Relaxed structures: In2GaAlP4

One point defect at a time was put into In2GaAlP4: Al-on-In antisite (site 1 of 2); Al interstitial. The perfect cell has 32 atoms. Its lattice was held, and the atoms relaxed.

A neutral Al-on-In antisite (site 1 of 2) in In2GaAlP4 (P3m1), 32-atom cell, relaxed in r2SCAN (VASP):
{"group": "P3m1", "cell": {"a": 8.012, "c": 13.231}, "sites": [["Al", "1a", 0, 0, 0.2566], ["Al", "1b", "1/3", "2/3", 0.5071], ["Al", "3d", 0.3312, 0.1656, 0.5041], ["Ga", "1a", 0, 0, 0.7431], ["Ga", "3d", 0.5005, 0.0011, 0.7434], ["In", "1b", "1/3", "2/3", 0.9919], ["In", "3d", 0.0006, 0.5003, 0.2578], ["In", "3d", 0.3309, 0.1654, 0.997], ["P", "1a", 0, 0, 0.4406], ["P", "1a", 0, 0, 0.9217], ["P", "1b", "1/3", "2/3", 0.1843], ["P", "1b", "1/3", "2/3", 0.6876], ["P", "3d", 0.0004, 0.5002, 0.4516], ["P", "3d", 0.3176, 0.1588, 0.1908], ["P", "3d", 0.3322, 0.1661, 0.6851], ["P", "3d", 0.5013, 0.0026, 0.9232]]}

A neutral Al-on-In antisite (site 1 of 2) in In2GaAlP4 (P3m1), 32-atom cell, relaxed in PBEsol (VASP):
{"group": "P3m1", "cell": {"a": 7.989, "c": 13.182}, "sites": [["Al", "1a", 0, 0, 0.2566], ["Al", "1b", "1/3", "2/3", 0.5069], ["Al", "3d", 0.3311, 0.1655, 0.5039], ["Ga", "1a", 0, 0, 0.743], ["Ga", "3d", 0.5006, 0.0011, 0.7433], ["In", "1b", "1/3", "2/3", 0.992], ["In", "3d", 0.0005, 0.5003, 0.2577], ["In", "3d", 0.331, 0.1655, 0.9971], ["P", "1a", 0, 0, 0.4406], ["P", "1a", 0, 0, 0.922], ["P", "1b", "1/3", "2/3", 0.1843], ["P", "1b", "1/3", "2/3", 0.6881], ["P", "3d", 0.0004, 0.5002, 0.4513], ["P", "3d", 0.3183, 0.1591, 0.1906], ["P", "3d", 0.3323, 0.1661, 0.6855], ["P", "3d", 0.5014, 0.0027, 0.9233]]}

A neutral Al interstitial in In2GaAlP4 (P3m1), 32-atom cell, relaxed in r2SCAN (VASP):
{"group": "P3m1", "cell": {"a": 8.012, "c": 13.231}, "sites": [["Al", "1a", 0, 0, 0.508], ["Al", "1b", "1/3", "2/3", 0.621], ["Al", "3d", 0.502, 0.004, 0.5072], ["Ga", "1c", "2/3", "1/3", 0.7513], ["Ga", "3d", 0.1613, 0.3227, 0.749], ["In", "1a", 0, 0, 0.9988], ["In", "1c", "2/3", "1/3", 0.2597], ["In", "3d", 0.0009, 0.5004, 0.9982], ["In", "3d", 0.1664, 0.3328, 0.2627], ["P", "1a", 0, 0, 0.1901], ["P", "1a", 0, 0, 0.6878], ["P", "1c", "2/3", "1/3", 0.4529], ["P", "1c", "2/3", "1/3", 0.9285], ["P", "3d", 0.0015, 0.5007, 0.1899], ["P", "3d", 0.1664, 0.3327, 0.9262], ["P", "3d", 0.1664, 0.3328, 0.4563], ["P", "3d", 0.5008, 0.0016, 0.6897]]}

A neutral Al interstitial in In2GaAlP4 (P3m1), 32-atom cell, relaxed in PBEsol (VASP):
{"group": "P3m1", "cell": {"a": 7.989, "c": 13.182}, "sites": [["Al", "1a", 0, 0, 0.5087], ["Al", "1b", "1/3", "2/3", 0.6162], ["Al", "3d", 0.5039, 0.0079, 0.5069], ["Ga", "1c", "2/3", "1/3", 0.7512], ["Ga", "3d", 0.1618, 0.3236, 0.7483], ["In", "1a", 0, 0, 0.9994], ["In", "1c", "2/3", "1/3", 0.2569], ["In", "3d", 0.0016, 0.5008, 0.9982], ["In", "3d", 0.1664, 0.3328, 0.264], ["P", "1a", 0, 0, 0.1911], ["P", "1a", 0, 0, 0.6887], ["P", "1c", "2/3", "1/3", 0.4501], ["P", "1c", "2/3", "1/3", 0.9289], ["P", "3d", 0.0029, 0.5014, 0.19], ["P", "3d", 0.1663, 0.3326, 0.9262], ["P", "3d", 0.1672, 0.3343, 0.4576], ["P", "3d", 0.5009, 0.0018, 0.6901]]}
